Relaxed structures: In2GaAlP4

In In2GaAlP4, every P atom was replaced by N or As. Each began in the structure of In2GaAlP4, and the atoms and the lattice relaxed within its symmetry.

In2GaAlP4 (Cm), relaxed in PBEsol (our DFT code):
{"group": "Cm", "cell": {"a": 13.263, "b": 3.997, "c": 6.947, "beta": 99.91}, "sites": [["Al", "2a", 0.4972, 0.5, 0.9948], ["Ga", "2a", 0.2521, 0, 0.7549], ["In", "2a", 0.0026, 0.5, 0.5076], ["In", "2a", 0.2479, 0.5, 0.2444], ["P", "2a", 0.1784, 0, 0.0415], ["P", "2a", 0.1968, 0.5, 0.5803], ["P", "2a", 0.4334, 0, 0.8274], ["P", "2a", 0.4417, 0.5, 0.2991]]}

In2GaAlN4 (Cm), relaxed in PBEsol (our DFT code):
{"group": "Cm", "cell": {"a": 11.005, "b": 3.311, "c": 5.798, "beta": 99.94}, "sites": [["Al", "2a", 0.4957, 0.5, 0.996], ["Ga", "2a", 0.2539, 0, 0.7582], ["In", "2a", 0.0034, 0.5, 0.5122], ["In", "2a", 0.2462, 0.5, 0.2387], ["N", "2a", 0.17, 0, 0.0293], ["N", "2a", 0.2021, 0.5, 0.5851], ["N", "2a", 0.4349, 0, 0.8417], ["N", "2a", 0.444, 0.5, 0.2889]]}

In2GaAlN4 (Cm), relaxed in PBE (CP2K):
{"group": "Cm", "cell": {"a": 11.157, "b": 3.357, "c": 5.883, "beta": 99.89}, "sites": [["Al", "2a", 0.4959, 0.5, 0.9964], ["Ga", "2a", 0.2537, 0, 0.7582], ["In", "2a", 0.0032, 0.5, 0.512], ["In", "2a", 0.2462, 0.5, 0.2381], ["N", "2a", 0.1691, 0, 0.0292], ["N", "2a", 0.2022, 0.5, 0.5851], ["N", "2a", 0.4354, 0, 0.8436], ["N", "2a", 0.4443, 0.5, 0.2872]]}

In2GaAlAs4 (Cm), relaxed in PBEsol (our DFT code):
{"group": "Cm", "cell": {"a": 13.755, "b": 4.148, "c": 7.202, "beta": 99.93}, "sites": [["Al", "2a", 0.4974, 0.5, 0.9948], ["As", "2a", 0.1788, 0, 0.0428], ["As", "2a", 0.1962, 0.5, 0.5793], ["As", "2a", 0.4337, 0, 0.8269], ["As", "2a", 0.4415, 0.5, 0.2996], ["Ga", "2a", 0.2521, 0, 0.7547], ["In", "2a", 0.0023, 0.5, 0.5071], ["In", "2a", 0.2481, 0.5, 0.2446]]}

In2GaAlAs4 (Cm), held on the lattice of In2GaAlP4, relaxed in PBEsol (our DFT code):
{"group": "Cm", "cell": {"a": 13.263, "b": 3.997, "c": 6.947, "beta": 99.91}, "sites": [["Al", "2a", 0.4972, 0.5, 0.9961], ["As", "2a", 0.1782, 0, 0.0386], ["As", "2a", 0.1968, 0.5, 0.5768], ["As", "2a", 0.4329, 0, 0.8312], ["As", "2a", 0.4424, 0.5, 0.302], ["Ga", "2a", 0.2518, 0, 0.751], ["In", "2a", 0.0024, 0.5, 0.5126], ["In", "2a", 0.2484, 0.5, 0.2417]]}

In2GaAlAs4 (Cm), held on the lattice of In2GaAlP4, relaxed in r2SCAN (our DFT code):
{"group": "Cm", "cell": {"a": 13.306, "b": 4.008, "c": 6.976, "beta": 99.88}, "sites": [["Al", "2a", 0.4971, 0.5, 0.995], ["As", "2a", 0.1778, 0, 0.0398], ["As", "2a", 0.197, 0.5, 0.5786], ["As", "2a", 0.4331, 0, 0.8299], ["As", "2a", 0.4423, 0.5, 0.3], ["Ga", "2a", 0.252, 0, 0.753], ["In", "2a", 0.0024, 0.5, 0.5106], ["In", "2a", 0.2482, 0.5, 0.2431]]}

In2GaAlAs4 (Cm), held on the lattice of In2GaAlP4, relaxed in PBE (CP2K):
{"group": "Cm", "cell": {"a": 13.44, "b": 4.048, "c": 7.044, "beta": 99.89}, "sites": [["Al", "2a", 0.4973, 0.5, 0.9962], ["As", "2a", 0.1775, 0, 0.0388], ["As", "2a", 0.1968, 0.5, 0.5772], ["As", "2a", 0.4336, 0, 0.8321], ["As", "2a", 0.4423, 0.5, 0.3003], ["Ga", "2a", 0.2522, 0, 0.7517], ["In", "2a", 0.0022, 0.5, 0.5117], ["In", "2a", 0.2481, 0.5, 0.242]]}
